Relaxed structures: W2C

In W2C, one C atom in 9 (site 1 of 2) was replaced by S or Cl. All runs used one cell of 27 atoms, in which the atoms and the lattice relaxed.

S substituting for C (site 1 of 2) in W2C (P-31m), 1 in 9, relaxed in r2SCAN (VASP):
{"group": "R3m", "cell": {"a": 9.262, "c": 14.079}, "sites": [["C", "3a", 0, 0, 0.3266], ["C", "3a", 0, 0, 0.6648], ["C", "18c", 0.0026, 0.3346, 0.5007], ["S", "3a", 0, 0, 0.0391], ["W", "9b", 0.0604, 0.5302, 0.7402], ["W", "9b", 0.1091, 0.2182, 0.416], ["W", "9b", 0.1093, 0.2186, 0.7498], ["W", "9b", 0.2192, 0.1096, 0.9152], ["W", "9b", 0.2206, 0.1103, 0.5841], ["W", "9b", 0.2219, 0.111, 0.2478]]}

S substituting for C (site 1 of 2) in W2C (P-31m), 1 in 9, relaxed in PBEsol (GPAW):
{"group": "R3m", "cell": {"a": 9.201, "c": 14.03}, "sites": [["C", "3a", 0, 0, 0.3276], ["C", "3a", 0, 0, 0.6651], ["C", "18c", 0.0028, 0.3341, 0.5007], ["S", "3a", 0, 0, 0.0382], ["W", "9b", 0.061, 0.5305, 0.7408], ["W", "9b", 0.1096, 0.2191, 0.7498], ["W", "9b", 0.1096, 0.2192, 0.4155], ["W", "9b", 0.2194, 0.1097, 0.9156], ["W", "9b", 0.2204, 0.1102, 0.2467], ["W", "9b", 0.2213, 0.1107, 0.5843]]}

Cl substituting for C (site 1 of 2) in W2C (P-31m), 1 in 9, relaxed in r2SCAN (VASP):
{"group": "R-3m", "cell": {"a": 9.296, "c": 14.122}, "sites": [["C", "6c", 0, 0, 0.3266], ["C", "18g", 0, 0.3321, 0.5], ["Cl", "3a", 0, 0, 0], ["W", "18h", 0.0713, 0.5356, 0.7423], ["W", "18h", 0.1072, 0.2143, 0.4177], ["W", "18h", 0.1103, 0.5552, 0.4166]]}

Cl substituting for C (site 1 of 2) in W2C (P-31m), 1 in 9, relaxed in PBEsol (GPAW):
{"group": "R-3m", "cell": {"a": 9.214, "c": 14.085}, "sites": [["C", "6c", 0, 0, 0.328], ["C", "18g", 0, 0.3313, 0.5], ["Cl", "3a", 0, 0, 0], ["W", "18h", 0.0761, 0.5381, 0.7438], ["W", "18h", 0.1076, 0.2152, 0.4173], ["W", "18h", 0.1105, 0.221, 0.7509]]}
